CuAsO4 (C2/c)

The starting structure is a calculated one, made by putting other elements into a structure from the Materials Project or the Crystallography Open Database and relaxing it with the learned potential PET-OMat.

HSE06: hybrid DFT (our DFT code), gave the structure
r2SCAN: meta-GGA DFT (our DFT code), relaxed for itself
MACE-MPA-0: machine-learned potential, relaxed for itself
LC-ωPBE: hybrid DFT (our DFT code), relaxed for itself

Computing times, on virtual CPUs of a shared AMD EPYC server
Method | k-points | One run
HSE06 (our DFT code) | 6×6×4 | 49 s on 4 CPUs
HSE06 (VASP) | 3×3×2 | not given
r2SCAN (our DFT code) | 6×6×4 | 65 s on 1 CPU
LAK (VASP) | 6×6×4 | not given
TASK (VASP) | 6×6×4 | not given
LC-ωPBE (our DFT code) | 3×3×2 | 49 s on 1 CPU
MACE-MPA-0 | n/a | under 1 s on 1 CPU
One run is the wall time to compute the 12-atom cell from scratch, at fixed geometry with those k-points, plus any analysis of its bands, orbitals and charges, which differs between methods. Semilocal runs correct the energies, forces and stresses of HSE06 (VASP) and LC-ωPBE (our DFT code) for a coarse k-mesh, and a single run's time leaves them out.

LC-ωPBE is a long-range-corrected hybrid that was made for molecules, and leaves out a solid's screening.

Property | HSE06 | r2SCAN | MACE-MPA-0 | LC-ωPBE
Formation energy (eV/atom) | −0.838 | −0.965 | −0.990 | n/a
Bulk modulus (GPa) | n/a | n/a | 22 | 36
Shear modulus (GPa) | n/a | n/a | 17 | 25

TASK in the program GPAW has no result, as it didn't converge within the allowed steps.

At 0 K, PBEsol in our DFT code finds no imaginary vibration at the zone centre.

The crystal is monoclinic (C2/c). Its primitive cell in POSCAR format:
CuAsO4
1.0
3.8169 -3.0214 -0.0091
3.8169 3.0214 -0.0091
-0.8649 0 7.2355
O Cu As
8 2 2
Direct
0.8115 0.2489 0.066
0.1885 0.7511 0.934
0.7511 0.1885 0.434
0.2489 0.8115 0.566
0.107 0.276 0.7947
0.893 0.724 0.2053
0.724 0.893 0.7053
0.276 0.107 0.2947
0 0.5 0
0.5 0 0.5
0.9429 0.0571 0.25
0.0571 0.9429 0.75

Cu has 4 O at 1.81 Å; As has 4 O at 1.69 to 1.70 Å.